Relaxed structures: Au6AgIn2

Films of Au6AgIn2 with (100) faces were cut to different thicknesses. Each has the bulk's composition, and bare surfaces. The in-plane lattice was held at the bulk's, and all atoms relaxed.

Au6AgIn2 (P42/mnm), relaxed in r2SCAN:
{"group": "P4_2/mnm", "cell": {"a": 8.952, "c": 4.095}, "sites": [["Ag", "2a", 0, 0, 0], ["Au", "4f", 0.1612, 0.8388, 0.5], ["Au", "8i", 0.003, 0.668, 0], ["In", "4g", 0.1718, 0.1718, 0.5]]}

The (100) surface of Au6AgIn2 (P42/mnm), 4.4 Å film, relaxed in PBEsol:
9
Lattice="8.8767 0 0 0 4.0511 0 0 0 16.0199" pbc="T T F"
In 2.859 0 6.458
Au 0.023 0 6.613
Au 5.878 0 6.73
Au 7.419 2.026 7.945
Ag 4.438 2.026 8.01
Au 1.458 2.026 8.075
Au 2.999 0 9.29
Au 8.854 0 9.407
In 6.018 0 9.562

The (100) surface of Au6AgIn2 (P42/mnm), 4.4 Å film, relaxed in r2SCAN:
9
Lattice="8.9525 0 0 0 4.0941 0 0 0 16.0199" pbc="T T F"
In 2.856 0 6.449
Au 0.032 0 6.6
Au 5.902 0 6.716
Au 7.471 2.047 7.921
Ag 4.476 2.047 8.01
Au 1.482 2.047 8.099
Au 3.05 0 9.304
Au 8.921 0 9.42
In 6.096 0 9.571

The (100) surface of Au6AgIn2 (P42/mnm), 8.9 Å film, relaxed in PBEsol:
18
Lattice="8.8767 0 0 0 4.0511 0 0 0 20.4583" pbc="T T F"
In 2.884 0 6.424
Au 5.88 0 6.739
Au 0 0 6.782
Au 1.541 2.026 7.912
Ag 4.391 2.026 7.9
Au 7.387 2.026 7.942
Au 2.983 0 9.492
Au 0.03 0 9.624
In 5.971 0 9.555
Au 4.469 2.026 10.834
In 1.533 2.026 10.904
Au 7.421 2.026 10.967
Au 2.949 0 12.516
Au 5.98 0 12.546
Ag 8.83 0 12.559
Au 1.442 2.026 13.72
Au 4.439 2.026 13.677
In 7.322 2.026 14.035

The (100) surface of Au6AgIn2 (P42/mnm), 8.9 Å film, relaxed in r2SCAN:
18
Lattice="8.9525 0 0 0 4.0941 0 0 0 20.4583" pbc="T T F"
In 2.875 0 6.332
Au 5.898 0 6.716
Au 8.941 0 6.766
Au 1.576 2.047 7.839
Ag 4.411 2.047 7.864
Au 7.433 2.047 7.907
Au 3.029 0 9.481
Au 0.068 0 9.64
In 6.055 0 9.557
Au 4.544 2.047 10.818
In 1.579 2.047 10.902
Au 7.505 2.047 10.977
Au 2.957 0 12.551
Au 6.053 0 12.619
Ag 8.887 0 12.594
Au 1.422 2.047 13.742
Au 4.464 2.047 13.692
In 7.351 2.047 14.127

The (100) surface of Au6AgIn2 (P42/mnm), 13.3 Å film, relaxed in PBEsol:
27
Lattice="8.8767 0 0 0 4.0511 0 0 0 24.8968" pbc="T T F"
In 2.869 0 6.422
Au 5.826 0 6.737
Au 8.857 0 6.743
Au 1.494 2.026 7.923
Ag 4.365 2.026 7.925
Au 7.358 2.026 7.911
Au 2.966 0 9.468
In 5.935 0 9.554
Au 8.864 0 9.573
In 1.503 2.026 10.928
Au 4.424 2.026 10.941
Au 7.403 2.026 10.984
Ag 0 0 12.448
Au 2.954 0 12.439
Au 5.923 0 12.458
Au 1.474 2.026 13.913
Au 4.453 2.026 13.956
In 7.374 2.026 13.969
Au 0.013 0 15.323
In 2.942 0 15.343
Au 5.91 0 15.429
Au 1.518 2.026 16.986
Ag 4.511 2.026 16.972
Au 7.383 2.026 16.973
Au 0.019 0 18.154
Au 3.051 0 18.16
In 6.008 0 18.475

The (100) surface of Au6AgIn2 (P42/mnm), 13.3 Å film, relaxed in r2SCAN:
27
Lattice="8.9525 0 0 0 4.0941 0 0 0 24.8968" pbc="T T F"
In 2.874 0 6.336
Au 5.785 0 6.692
Au 8.949 0 6.707
Au 7.387 2.047 7.768
Au 1.524 2.047 7.85
Ag 4.382 2.047 7.921
Au 2.987 0 9.453
In 6.022 0 9.53
Au 8.935 0 9.554
In 1.529 2.047 10.89
Au 4.503 2.047 10.915
Au 7.484 2.047 10.982
Ag 0 0 12.448
Au 2.974 0 12.419
Au 5.979 0 12.478
Au 1.469 2.047 13.914
Au 4.45 2.047 13.982
In 7.423 2.047 14.007
Au 0.017 0 15.343
In 2.93 0 15.367
Au 5.965 0 15.443
Ag 4.57 2.047 16.975
Au 7.429 2.047 17.047
Au 1.566 2.047 17.128
Au 0.004 0 18.19
Au 3.167 0 18.204
In 6.079 0 18.561

The (100) surface of Au6AgIn2 (P42/mnm), 17.8 Å film, relaxed in PBEsol:
36
Lattice="8.8767 0 0 0 4.0511 0 0 0 29.3352" pbc="T T F"
In 2.85 0 6.429
Au 5.823 0 6.731
Au 8.868 0 6.749
Ag 4.364 2.026 7.903
Au 7.356 2.026 7.888
Au 1.491 2.026 7.952
Au 3.003 0 9.471
In 5.951 0 9.536
Au 0.007 0 9.582
In 1.536 2.026 10.925
Au 4.449 2.026 10.95
Au 7.436 2.026 10.984
Au 5.952 0 12.444
Ag 0.017 0 12.469
Au 2.98 0 12.461
Au 1.484 2.026 13.89
Au 4.491 2.026 13.95
In 7.393 2.026 13.97
Au 0.053 0 15.385
In 2.954 0 15.366
Au 5.923 0 15.445
Au 1.514 2.026 16.891
Ag 4.455 2.026 16.867
Au 7.418 2.026 16.874
Au 0.01 0 18.385
Au 2.997 0 18.351
In 5.974 0 18.41
In 1.513 2.026 19.799
Au 4.445 2.026 19.753
Au 7.442 2.026 19.864
Au 2.918 0 21.447
Au 5.93 0 21.383
Ag 8.803 0 21.432
Au 1.385 2.026 22.604
Au 4.43 2.026 22.586
In 7.289 2.026 22.906

The (100) surface of Au6AgIn2 (P42/mnm), 17.8 Å film, relaxed in r2SCAN:
36
Lattice="8.9525 0 0 0 4.0941 0 0 0 29.3352" pbc="T T F"
In 2.822 0 6.326
Au 5.784 0 6.668
Au 8.922 0 6.702
Au 7.364 2.047 7.758
Au 1.499 2.047 7.872
Ag 4.362 2.047 7.854
Au 3.052 0 9.435
In 6.038 0 9.493
Au 0.041 0 9.557
In 1.585 2.047 10.881
Au 4.535 2.047 10.918
Au 7.522 2.047 10.943
Ag 0.027 0 12.449
Au 3.02 0 12.434
Au 6.036 0 12.448
Au 1.499 2.047 13.865
Au 4.532 2.047 13.953
In 7.456 2.047 13.983
Au 0.056 0 15.383
In 2.98 0 15.352
Au 5.975 0 15.47
Au 1.559 2.047 16.888
Ag 4.503 2.047 16.886
Au 7.497 2.047 16.901
Au 0.059 0 18.417
Au 3.046 0 18.392
In 6.061 0 18.455
In 1.562 2.047 19.843
Au 4.518 2.047 19.779
Au 7.528 2.047 19.9
Au 5.975 0 21.464
Ag 8.838 0 21.482
Au 2.888 0 21.577
Au 4.445 2.047 22.633
Au 1.308 2.047 22.667
In 7.298 2.047 23.009
